Relaxed structures: ScCu2Si

One point defect at a time was put into ScCu2Si: Si vacancy; Cu vacancy; Si-on-Cu antisite. The perfect cell has 32 atoms. Its lattice was held, and the atoms relaxed.

ScCu2Si (Cmcm), relaxed in r2SCAN+rVV10:
{"group": "Cmcm", "cell": {"a": 3.837, "b": 9.446, "c": 6.337}, "sites": [["Cu", "8f", 0, 0.3669, 0.0552], ["Sc", "4c", 0, 0.074, 0.25], ["Si", "4c", 0, 0.2133, 0.75]]}

A neutral Si vacancy in ScCu2Si (Cmcm), 32-atom cell, relaxed in r2SCAN:
{"group": "Fmm2", "cell": {"a": 7.696, "b": 12.713, "c": 18.95}, "sites": [["Cu", "8c", 0, 0.0956, 0.0617], ["Cu", "8c", 0, 0.0984, 0.5567], ["Cu", "8c", 0, 0.149, 0.6919], ["Cu", "8c", 0, 0.1566, 0.1923], ["Cu", "16e", 0.2447, 0.1524, 0.4416], ["Cu", "16e", 0.245, 0.0978, 0.3071], ["Sc", "4a", 0, 0, 0.4033], ["Sc", "4a", 0, 0, 0.9134], ["Sc", "8b", 0.25, 0.25, 0.0888], ["Sc", "8c", 0, 0.2446, 0.8374], ["Sc", "8d", 0.2426, 0, 0.1648], ["Si", "4a", 0, 0, 0.7689], ["Si", "8b", 0.25, 0.25, 0.2315], ["Si", "8c", 0, 0.2452, 0.9819], ["Si", "8d", 0.2461, 0, 0.5184]]}

A neutral Si vacancy in ScCu2Si (Cmcm), 32-atom cell, relaxed in PBEsol:
{"group": "Fmm2", "cell": {"a": 7.662, "b": 12.629, "c": 18.814}, "sites": [["Cu", "8c", 0, 0.0959, 0.0626], ["Cu", "8c", 0, 0.0987, 0.5571], ["Cu", "8c", 0, 0.1493, 0.6909], ["Cu", "8c", 0, 0.1548, 0.1934], ["Cu", "16e", 0.2428, 0.0978, 0.3072], ["Cu", "16e", 0.2443, 0.1522, 0.4409], ["Sc", "4a", 0, 0, 0.4033], ["Sc", "4a", 0, 0, 0.9134], ["Sc", "8b", 0.25, 0.25, 0.0888], ["Sc", "8c", 0, 0.2435, 0.8373], ["Sc", "8d", 0.2433, 0, 0.165], ["Si", "4a", 0, 0, 0.7691], ["Si", "8b", 0.25, 0.25, 0.2314], ["Si", "8c", 0, 0.2448, 0.9818], ["Si", "8d", 0.2466, 0, 0.5184]]}

A neutral Cu vacancy in ScCu2Si (Cmcm), 32-atom cell, relaxed in r2SCAN:
31
Lattice="-3.8482 0 -6.3564 3.8482 0 -6.3564 3.8482 -9.475 0" pbc="T T T"
Sc 1.924 -4.021 -11.219
Si 0.014 -1.992 -11.217
Si 1.924 -6.76 -11.055
Sc 3.816 -8.766 -11.009
Cu 1.924 -1.294 -9.989
Cu 3.844 -5.926 -9.922
Cu -0.006 -3.419 -9.234
Cu 1.924 -8.341 -9.088
Si 3.854 -7.476 -8.004
Sc 1.924 -5.398 -8.049
Si 1.924 -2.708 -7.929
Sc 0.001 -0.747 -7.861
Cu 5.772 -8.144 -6.667
Cu 1.924 -7.889 -6.661
Cu 0.009 -3.538 -6.748
Cu 3.839 -3.538 -6.748
Cu 0.01 -6.061 -6.035
Cu 3.839 -6.061 -6.035
Cu 1.924 -1.163 -5.959
Si -0.014 -1.992 -4.861
Sc 1.924 -4.042 -4.829
Sc 3.881 -8.766 -4.652
Si 1.924 -6.781 -4.637
Cu 3.853 -5.926 -3.566
Cu 1.924 -1.403 -3.462
Cu 0.006 -3.419 -2.877
Cu 1.924 -8.346 -2.773
Si 3.843 -7.476 -1.647
Sc 1.924 -5.459 -1.647
Si 1.924 -2.751 -1.511
Sc -0.001 -0.747 -1.505

A neutral Cu vacancy in ScCu2Si (Cmcm), 32-atom cell, relaxed in PBEsol:
31
Lattice="-3.831 0 -6.3146 3.831 0 -6.3146 3.831 -9.407 0" pbc="T T T"
Sc 1.915 -4.005 -11.164
Si 0.028 -1.979 -11.185
Sc 3.808 -8.706 -10.916
Si 1.915 -6.721 -10.945
Cu 3.826 -5.833 -9.869
Cu 1.915 -1.317 -9.899
Cu 0.001 -3.359 -9.188
Cu 1.915 -8.321 -9.024
Si 3.835 -7.413 -7.984
Sc 1.915 -5.36 -8.009
Si 1.915 -2.677 -7.835
Sc -0.018 -0.733 -7.764
Cu 0.005 -3.556 -6.716
Cu 3.826 -3.556 -6.716
Cu 5.746 -8.056 -6.611
Cu 1.915 -7.859 -6.608
Cu 0.003 -6.039 -6.008
Cu 3.828 -6.039 -6.008
Cu 1.915 -1.109 -5.908
Si -0.028 -1.979 -4.87
Sc 1.915 -4.009 -4.821
Sc 3.854 -8.706 -4.602
Si 1.915 -6.729 -4.586
Cu 3.836 -5.833 -3.555
Cu 1.915 -1.407 -3.436
Cu -0.001 -3.359 -2.873
Cu 1.915 -8.329 -2.74
Si 3.826 -7.413 -1.67
Sc 1.915 -5.416 -1.669
Si 1.915 -2.723 -1.472
Sc 0.018 -0.733 -1.449

A neutral Si-on-Cu antisite in ScCu2Si (Cmcm), 32-atom cell, relaxed in r2SCAN:
32
Lattice="-3.8482 0 -6.3564 3.8482 0 -6.3564 3.8482 -9.475 0" pbc="T T T"
Sc 1.924 -4.05 -11.199
Si -0.032 -2.03 -11.206
Sc 3.8 -8.752 -11.036
Si 1.924 -6.753 -11.037
Cu 3.858 -5.9 -9.917
Cu 1.924 -1.367 -9.9
Cu -0.005 -3.378 -9.215
Cu 1.924 -8.319 -9.122
Si 3.855 -7.468 -8.018
Sc 1.924 -5.462 -8.022
Si 1.924 -2.741 -7.874
Sc 0.052 -0.714 -7.904
Cu 0.006 -3.601 -6.755
Cu 3.843 -3.601 -6.755
Cu 1.924 -8.146 -6.661
Cu 5.772 -8.123 -6.687
Cu -0.006 -6.095 -6.032
Cu 3.854 -6.095 -6.032
Cu 1.924 -1.156 -5.969
Si -1.924 -1.001 -5.909
Sc 1.924 -4.069 -4.882
Si 0.032 -2.03 -4.849
Sc 3.896 -8.752 -4.68
Si 1.924 -6.77 -4.7
Cu 3.838 -5.9 -3.561
Cu 1.924 -1.345 -3.477
Cu 0.005 -3.378 -2.858
Cu 1.924 -8.312 -2.813
Si 3.842 -7.468 -1.661
Sc 1.924 -5.429 -1.647
Si 1.924 -2.684 -1.475
Sc -0.052 -0.714 -1.548

A neutral Si-on-Cu antisite in ScCu2Si (Cmcm), 32-atom cell, relaxed in PBEsol:
32
Lattice="-3.831 0 -6.3146 3.831 0 -6.3146 3.831 -9.407 0" pbc="T T T"
Si -0.032 -2.023 -11.155
Sc 1.915 -4.025 -11.142
Sc 3.784 -8.692 -10.947
Si 1.915 -6.711 -10.94
Cu 3.838 -5.818 -9.86
Cu 1.915 -1.375 -9.828
Cu -0.002 -3.34 -9.161
Cu 1.915 -8.297 -9.056
Si 3.839 -7.411 -7.994
Sc 1.915 -5.42 -7.984
Si 1.915 -2.718 -7.796
Sc 0.044 -0.71 -7.832
Cu 0 -3.604 -6.714
Cu 3.831 -3.604 -6.714
Cu 1.915 -8.052 -6.611
Cu 5.746 -8.047 -6.636
Cu -0.005 -6.068 -6.002
Cu 3.836 -6.068 -6.002
Cu 1.915 -1.113 -5.925
Si -1.915 -0.948 -5.866
Sc 1.915 -4.039 -4.863
Si 0.032 -2.023 -4.84
Sc 3.878 -8.692 -4.633
Si 1.915 -6.723 -4.635
Cu 3.824 -5.818 -3.545
Cu 1.915 -1.355 -3.449
Cu 1.915 -8.3 -2.789
Cu 0.002 -3.34 -2.847
Si 3.823 -7.411 -1.679
Sc 1.915 -5.391 -1.658
Sc -0.044 -0.71 -1.517
Si 1.915 -2.667 -1.447

A neutral Si-on-Cu antisite in ScCu2Si (Cmcm), 32-atom cell, relaxed in r2SCAN+rVV10:
32
Lattice="-3.8368 0 -6.3369 3.8368 0 -6.3369 3.8368 -9.4459 0" pbc="T T T"
Sc 1.918 -4.038 -11.167
Si -0.032 -2.025 -11.176
Sc 3.789 -8.726 -11
Si 1.918 -6.732 -10.999
Cu 3.847 -5.873 -9.888
Cu 1.918 -1.366 -9.868
Cu -0.005 -3.365 -9.188
Cu 1.918 -8.301 -9.093
Si 3.844 -7.445 -7.998
Sc 1.918 -5.445 -7.999
Sc 0.051 -0.711 -7.878
Si 1.918 -2.733 -7.845
Cu 5.755 -8.095 -6.666
Cu 0.004 -3.597 -6.734
Cu 3.832 -3.597 -6.734
Cu 1.918 -8.115 -6.639
Cu -0.006 -6.078 -6.015
Cu 3.843 -6.078 -6.015
Cu 1.918 -1.145 -5.951
Si -1.918 -0.99 -5.892
Sc 1.918 -4.056 -4.868
Si 0.032 -2.025 -4.839
Sc 3.885 -8.726 -4.663
Si 1.918 -6.749 -4.679
Cu 3.827 -5.873 -3.551
Cu 1.918 -1.343 -3.466
Cu 0.005 -3.365 -2.851
Cu 1.918 -8.296 -2.804
Si 3.83 -7.445 -1.661
Sc 1.918 -5.412 -1.645
Si 1.918 -2.676 -1.468
Sc -0.051 -0.711 -1.541
